Relaxed structures: CsAs

In CsAs, every Cs atom was replaced by K or Rb. Each began in the structure of CsAs, and the atoms and the lattice relaxed within its symmetry.

CsAs (Cmcm), relaxed in r2SCAN (VASP):
{"group": "Cmcm", "cell": {"a": 5.622, "b": 12.867, "c": 4.329}, "sites": [["As", "4c", 0, 0.4494, 0.75], ["Cs", "4c", 0, 0.1442, 0.75]]}

CsAs (Cmcm), relaxed in PBEsol (VASP):
{"group": "Cmcm", "cell": {"a": 5.505, "b": 12.673, "c": 4.29}, "sites": [["As", "4c", 0, 0.4482, 0.75], ["Cs", "4c", 0, 0.1441, 0.75]]}

CsAs (Cmcm), relaxed in LDA (SIESTA):
{"group": "Cmcm", "cell": {"a": 5.48, "b": 12.251, "c": 4.19}, "sites": [["As", "4c", 0, 0.4424, 0.75], ["Cs", "4c", 0, 0.1425, 0.75]]}

KAs (Cmcm), relaxed in r2SCAN (VASP):
{"group": "Cmcm", "cell": {"a": 5.12, "b": 11.627, "c": 4.271}, "sites": [["As", "4c", 0, 0.4425, 0.75], ["K", "4c", 0, 0.1397, 0.75]]}

KAs (Cmcm), relaxed in PBEsol (VASP):
{"group": "Cmcm", "cell": {"a": 5.07, "b": 11.555, "c": 4.25}, "sites": [["As", "4c", 0, 0.442, 0.75], ["K", "4c", 0, 0.14, 0.75]]}

KAs (Cmcm), relaxed in LDA (SIESTA):
{"group": "Cmcm", "cell": {"a": 4.995, "b": 11.29, "c": 4.156}, "sites": [["As", "4c", 0, 0.4367, 0.75], ["K", "4c", 0, 0.1382, 0.75]]}

RbAs (Cmcm), relaxed in r2SCAN (VASP):
{"group": "Cmcm", "cell": {"a": 5.369, "b": 12.208, "c": 4.309}, "sites": [["As", "4c", 0, 0.4459, 0.75], ["Rb", "4c", 0, 0.1416, 0.75]]}

RbAs (Cmcm), relaxed in PBEsol (VASP):
{"group": "Cmcm", "cell": {"a": 5.292, "b": 12.094, "c": 4.28}, "sites": [["As", "4c", 0, 0.4452, 0.75], ["Rb", "4c", 0, 0.1417, 0.75]]}

RbAs (Cmcm), relaxed in LDA (SIESTA):
{"group": "Cmcm", "cell": {"a": 5.237, "b": 11.776, "c": 4.205}, "sites": [["As", "4c", 0, 0.4404, 0.75], ["Rb", "4c", 0, 0.1405, 0.75]]}

RbAs (Cmcm), held on the lattice of CsAs, relaxed in r2SCAN (VASP):
{"group": "Cmcm", "cell": {"a": 5.62, "b": 12.872, "c": 4.329}, "sites": [["As", "4c", 0, 0.448, 0.75], ["Rb", "4c", 0, 0.1355, 0.75]]}

RbAs (Cmcm), held on the lattice of CsAs, relaxed in PBEsol (VASP):
{"group": "Cmcm", "cell": {"a": 5.506, "b": 12.672, "c": 4.29}, "sites": [["As", "4c", 0, 0.447, 0.75], ["Rb", "4c", 0, 0.1367, 0.75]]}

RbAs (Cmcm), held on the lattice of CsAs, relaxed in LDA (SIESTA):
{"group": "Cmcm", "cell": {"a": 5.479, "b": 12.251, "c": 4.191}, "sites": [["As", "4c", 0, 0.441, 0.75], ["Rb", "4c", 0, 0.137, 0.75]]}
